Relaxed structures: MgTe

Films of MgTe with (10-10) faces were cut to different thicknesses. Each has the bulk's composition, and bare surfaces. The in-plane lattice was held at the bulk's, and all atoms relaxed.

The (10-10) surface of MgTe (P63mc), 4.0 Å film, relaxed in PBE (VASP):
8
Lattice="4.605 0 0 0 15.0092 0 0 0 15.6588" pbc="T T F"
Te 0 1.315 6.498
Te 2.302 12.149 6.592
Mg 2.302 14.875 6.818
Mg 0 11.06 7.598
Mg 0 3.556 8.06
Mg 2.302 7.371 8.841
Te 2.302 4.644 9.067
Te 0 8.819 9.161

The (10-10) surface of MgTe (P63mc), 8.0 Å film, relaxed in PBE (VASP):
16
Lattice="4.605 0 0 0 15.0092 0 0 0 19.6471" pbc="T T F"
Te 0 0.915 6.147
Mg 0 3.415 7.142
Mg 2.302 0.258 7.55
Te 2.302 4.886 7.568
Te 2.302 12.511 8.245
Te 0 8.546 9.312
Mg 0 11.324 9.354
Mg 2.302 6.925 9.55
Mg 0 14.429 10.098
Te 2.302 1.042 10.335
Mg 2.302 3.819 10.293
Te 0 5.007 11.402
Mg 0 7.763 12.097
Te 0 12.391 12.079
Mg 2.302 10.919 12.505
Te 2.302 8.419 13.5

The (10-10) surface of MgTe (P63mc), 12.0 Å film, relaxed in PBE (VASP):
24
Lattice="4.605 0 0 0 15.0092 0 0 0 23.6354" pbc="T T F"
Te 0 0.818 6.193
Mg 0 3.22 7.291
Mg 2.302 14.886 7.52
Te 2.302 12.111 7.621
Te 2.302 4.722 7.843
Mg 2.302 7.352 8.647
Mg 0 11.619 9.022
Te 0 8.649 9.324
Te 2.302 1.011 10.276
Mg 2.302 3.798 10.603
Mg 0 0.154 11.632
Te 0 4.831 11.828
Te 0 12.335 11.807
Mg 0 7.659 12.003
Mg 2.302 11.302 13.033
Te 2.302 8.516 13.359
Te 0 1.144 14.311
Mg 0 4.114 14.613
Mg 2.302 14.856 14.988
Te 2.302 12.227 15.792
Te 2.302 4.606 16.014
Mg 2.302 7.381 16.116
Mg 0 10.725 16.344
Te 0 8.323 17.442
